Relaxed structures: Hf4Ta2Al3C3

One point defect at a time was put into Hf4Ta2Al3C3: Al vacancy (site 1 of 2); Hf vacancy (site 1 of 2). The perfect cell has 24 atoms. Its lattice was held, and the atoms relaxed.

A neutral Al vacancy (site 1 of 2) in Hf4Ta2Al3C3 (C2/c), 24-atom cell, relaxed in r2SCAN:
{"group": "C2", "cell": {"a": 9.598, "b": 5.545, "c": 14.463, "beta": 102.82}, "sites": [["Al", "2b", 0, 0.1096, 0.5], ["Al", "4c", 0.1411, 0.4655, 0.999], ["Al", "4c", 0.1512, 0.565, 0.4993], ["C", "4c", 0.0814, 0.2519, 0.2475], ["C", "4c", 0.0845, 0.7433, 0.7524], ["C", "4c", 0.2493, 0.2463, 0.7527], ["Hf", "4c", 0.1137, 0.917, 0.3401], ["Hf", "4c", 0.1154, 0.0769, 0.8454], ["Hf", "4c", 0.2165, 0.0832, 0.1542], ["Hf", "4c", 0.2171, 0.9116, 0.6593], ["Ta", "4c", 0.0581, 0.5785, 0.1688], ["Ta", "4c", 0.0588, 0.4119, 0.6691]]}

A neutral Al vacancy (site 1 of 2) in Hf4Ta2Al3C3 (C2/c), 24-atom cell, relaxed in PBEsol:
{"group": "C2", "cell": {"a": 9.541, "b": 5.512, "c": 14.423, "beta": 102.78}, "sites": [["Al", "2b", 0, 0.1074, 0.5], ["Al", "4c", 0.1422, 0.465, 0.999], ["Al", "4c", 0.1523, 0.5662, 0.4993], ["C", "4c", 0.0815, 0.2515, 0.2475], ["C", "4c", 0.0845, 0.7434, 0.7526], ["C", "4c", 0.2493, 0.2465, 0.7528], ["Hf", "4c", 0.1135, 0.9169, 0.3394], ["Hf", "4c", 0.1153, 0.0772, 0.8455], ["Hf", "4c", 0.2165, 0.0832, 0.1542], ["Hf", "4c", 0.2174, 0.9119, 0.6599], ["Ta", "4c", 0.058, 0.5783, 0.1684], ["Ta", "4c", 0.0587, 0.4121, 0.6693]]}

A neutral Hf vacancy (site 1 of 2) in Hf4Ta2Al3C3 (C2/c), 24-atom cell, relaxed in r2SCAN:
23
Lattice="4.799 -2.7727 0.0003 4.799 2.7727 0.0003 1.5883 2.7727 14.1027" pbc="T T T"
C 3.951 -1.322 0.011
C 7.26 -1.341 0.012
C 5.588 1.269 0.014
Ta 3.984 0.476 1.097
Hf 7.219 0.482 1.35
Al 4.991 -0.756 3.466
Al 2.435 0.216 3.483
Al 4.564 1.947 3.459
Hf 7.189 0.439 5.632
Hf 5.573 3.244 5.796
Ta 4.008 0.471 5.912
C 2.407 1.384 7.041
C 5.606 1.368 7.041
C 8.762 1.395 7.039
Ta 7.176 2.285 8.198
Hf 5.618 -0.47 8.339
Hf 3.985 2.331 8.336
Al 7.191 0.64 10.576
Al 5.732 3.146 10.624
Al 8.645 3.149 10.603
Hf 3.904 2.328 12.878
Hf 10.441 2.383 12.873
Ta 7.221 2.219 13.013

A neutral Hf vacancy (site 1 of 2) in Hf4Ta2Al3C3 (C2/c), 24-atom cell, relaxed in PBEsol:
23
Lattice="4.7706 -2.7559 0.0004 4.7706 2.7559 0.0004 1.5791 2.7559 14.0656" pbc="T T T"
C 3.936 -1.322 0.017
C 7.206 -1.338 0.018
C 5.555 1.273 0.017
Ta 3.96 0.473 1.098
Hf 7.174 0.477 1.333
Al 5.064 -0.696 3.449
Al 4.44 1.993 3.445
Al 2.421 0.099 3.47
Hf 7.148 0.438 5.636
Hf 5.541 3.224 5.776
Ta 3.985 0.468 5.89
C 2.393 1.375 7.02
C 5.572 1.362 7.02
C 8.712 1.388 7.019
Ta 7.133 2.274 8.179
Hf 5.582 -0.468 8.312
Hf 3.963 2.316 8.309
Al 7.148 0.619 10.553
Al 5.687 3.136 10.597
Al 8.604 3.139 10.577
Hf 3.885 2.315 12.849
Hf 10.379 2.362 12.845
Ta 7.174 2.211 12.979
